Relaxed structures: Cd2SeTe

Biaxial strain was applied to Cd2SeTe in the (0001) plane. Positive strain is tensile. The atoms and the rest of the lattice relaxed, so that the only stress is the imposed one.

Cd2SeTe (P3m1), -1.6% biaxial strain in the (0001) plane, relaxed in PBEsol (GPAW):
{"group": "P3m1", "cell": {"a": 4.362, "c": 7.355}, "sites": [["Cd", "1a", 0, 0, 0.481], ["Cd", "1b", "1/3", "2/3", 0.0113], ["Se", "1a", 0, 0, 0.1246], ["Te", "1b", "1/3", "2/3", 0.6311]]}

Cd2SeTe (P3m1), -0.8% biaxial strain in the (0001) plane, relaxed in PBEsol (GPAW):
{"group": "P3m1", "cell": {"a": 4.398, "c": 7.306}, "sites": [["Cd", "1a", 0, 0, 0.4825], ["Cd", "1b", "1/3", "2/3", 0.0128], ["Se", "1a", 0, 0, 0.1231], ["Te", "1b", "1/3", "2/3", 0.6295]]}

Cd2SeTe (P3m1), +0.8% biaxial strain in the (0001) plane, relaxed in PBEsol (GPAW):
{"group": "P3m1", "cell": {"a": 4.469, "c": 7.208}, "sites": [["Cd", "1a", 0, 0, 0.4856], ["Cd", "1b", "1/3", "2/3", 0.0159], ["Se", "1a", 0, 0, 0.1202], ["Te", "1b", "1/3", "2/3", 0.6263]]}

Cd2SeTe (P3m1), +1.6% biaxial strain in the (0001) plane, relaxed in PBEsol (GPAW):
{"group": "P3m1", "cell": {"a": 4.504, "c": 7.159}, "sites": [["Cd", "1a", 0, 0, 0.4871], ["Cd", "1b", "1/3", "2/3", 0.0175], ["Se", "1a", 0, 0, 0.1187], ["Te", "1b", "1/3", "2/3", 0.6247]]}

Cd2SeTe (P3m1), +1.6% biaxial strain in the (0001) plane, other dimensions held, relaxed in PBEsol (GPAW):
{"group": "P3m1", "cell": {"a": 4.504, "c": 7.256}, "sites": [["Cd", "1a", 0, 0, 0.486], ["Cd", "1b", "1/3", "2/3", 0.0156], ["Se", "1a", 0, 0, 0.1206], ["Te", "1b", "1/3", "2/3", 0.6258]]}
